Relaxed structures: Mg2TiSnO6

Biaxial strain was applied to Mg2TiSnO6 in the (10-10) plane. Positive strain is tensile. The atoms and the rest of the lattice relaxed, so that the only stress is the imposed one.

Mg2TiSnO6 (R3), -1.2% biaxial strain in the (10-10) plane, relaxed in PBEsol (VASP):
10
Lattice="-2.5544 4.601 1.5137 2.5544 4.601 1.5137 0 4.5941 -3.0062" pbc="T T T"
O -0.733 8.021 -1.673
O 0.977 5.771 -1.612
Ti 0.002 1.996 -0.01
Mg 0.004 4.898 0.013
O -1.863 5.778 -0.047
Mg -0.008 8.878 0.005
Sn -0.006 11.821 0.027
O 1.793 8.019 0.203
O -1.048 8.026 1.507
O 0.882 5.773 1.693

Mg2TiSnO6 (R3), -2.4% biaxial strain in the (10-10) plane, relaxed in PBEsol (VASP):
10
Lattice="-2.5233 4.5471 1.5343 2.5235 4.5471 1.5346 -0.0002 4.5343 -3.0302" pbc="T T T"
O -0.716 7.926 -1.684
O 0.96 5.693 -1.618
Ti 0.005 1.966 -0.02
Mg 0.01 4.848 0.024
O -1.838 5.706 -0.042
Mg -0.017 8.767 0.009
Sn -0.013 11.685 0.051
O 1.769 7.921 0.22
O -1.027 7.934 1.532
O 0.867 5.697 1.723

Mg2TiSnO6 (R3), -3.6% biaxial strain in the (10-10) plane, relaxed in PBEsol (VASP):
10
Lattice="-2.4921 4.4929 1.5544 2.4926 4.4929 1.5553 -0.0006 4.4753 -3.0574" pbc="T T T"
O -0.699 7.833 -1.698
O 0.941 5.616 -1.626
Ti 0.009 1.935 -0.032
Mg 0.016 4.799 0.034
O -1.815 5.635 -0.041
Mg -0.026 8.655 0.011
Sn -0.02 11.551 0.072
O 1.746 7.823 0.235
O -1.004 7.84 1.555
O 0.852 5.619 1.751

Mg2TiSnO6 (R3), -3.6% biaxial strain in the (10-10) plane, other dimensions held, relaxed in PBEsol (VASP):
10
Lattice="-2.4923 4.487 1.4927 2.4923 4.487 1.4927 0 4.487 -2.9854" pbc="T T T"
O -0.694 7.838 -1.665
O 0.944 5.617 -1.593
O -1.81 5.623 -0.069
Ti 0.005 1.937 -0.021
Mg 0.01 4.79 0.008
Mg -0.013 8.676 -0.01
Sn -0.01 11.554 0.016
O 1.736 7.827 0.203
O -1.012 7.833 1.465
O 0.845 5.612 1.666
